Crystal record: Ca2HfZrSbP3 (Pm)

Ca2HfZrSbP3 was derived from Ca2HfZrSb4 (P2/m) by replacing 75% of the Sb by P in an ordered pattern.

Structure relaxed by r2SCAN in our DFT code. Relaxed separately: the hybrid HSE06 (our DFT code), PBEsol (our DFT code) and the machine-learned potential PET-MAD-S 1.6.

Computing times, on virtual CPUs of a shared AMD EPYC server
Method | k-points | One run
r2SCAN (our DFT code) | 6×9×5 | 2.1 min on 1 CPU
PBEsol (our DFT code) | 6×9×5 | 75 s on 1 CPU
LAK (VASP) | 6×9×5 | not given
HSE06 (our DFT code) | 5×7×4 | 71 s on 4 CPUs
PET-MAD-S 1.6 | n/a | under 1 s on 1 CPU
One run is the wall time to compute the 8-atom cell from scratch, at fixed geometry with those k-points, plus any analysis of its bands, orbitals and charges, which differs between methods.

The formation energy's elemental references include orthorhombic P. HSE06 tends to make a metal's bands too wide and its moments too large, so a GGA is often nearer to measurement. The density of states is a broadened average over interpolated bands, and can be 20% or more from the value at the Fermi level itself.

The crystal is monoclinic (Pm). Its primitive cell in extended XYZ format, in Å:
8
Lattice="6.8323 0 0.0032 0 3.917 0 -2.2717 0 6.8118" pbc="T T T"
Ca -2.201 0 6.767
Ca 1.083 1.959 6.677
Zr 2.203 0 3.479
P -0.024 0 4.928
P 1.128 1.959 1.962
P 3.453 1.959 4.913
Sb 4.555 0 1.809
Hf -1.059 1.959 3.534

Property | Method and value
Formation energy (eV/atom) | r2SCAN gives −1.295, HSE06 gives −1.239, PBEsol gives −1.141, PET-MAD-S 1.6 gives −1.302
Volume per atom (Å³) | r2SCAN gives 22.79, HSE06 gives 22.71, PBEsol gives 21.90, PET-MAD-S 1.6 gives 22.73
Bulk modulus (GPa) | PBEsol gives 79, PET-MAD-S 1.6 gives 76
Density of states within 0.4 eV of E_F (states/eV per atom) | r2SCAN gives 0.16, HSE06 gives 0.12, PBEsol gives 0.22
Shear modulus (GPa) | PBEsol gives 47, PET-MAD-S 1.6 gives 52
Debye temperature from elasticity (K) | PBEsol gives 349, PET-MAD-S 1.6 gives 368

It has no band gap in r2SCAN, and the states at the Fermi level are mainly P p, Zr d and Hf d. It has none in HSE06 either.

At 0 K, r2SCAN finds no imaginary vibration at the zone centre. Its r2SCAN energy of mixing from Ca2HfZrSb4 and Ca2HfZrP4 in the P2/m structure is +47 meV/atom.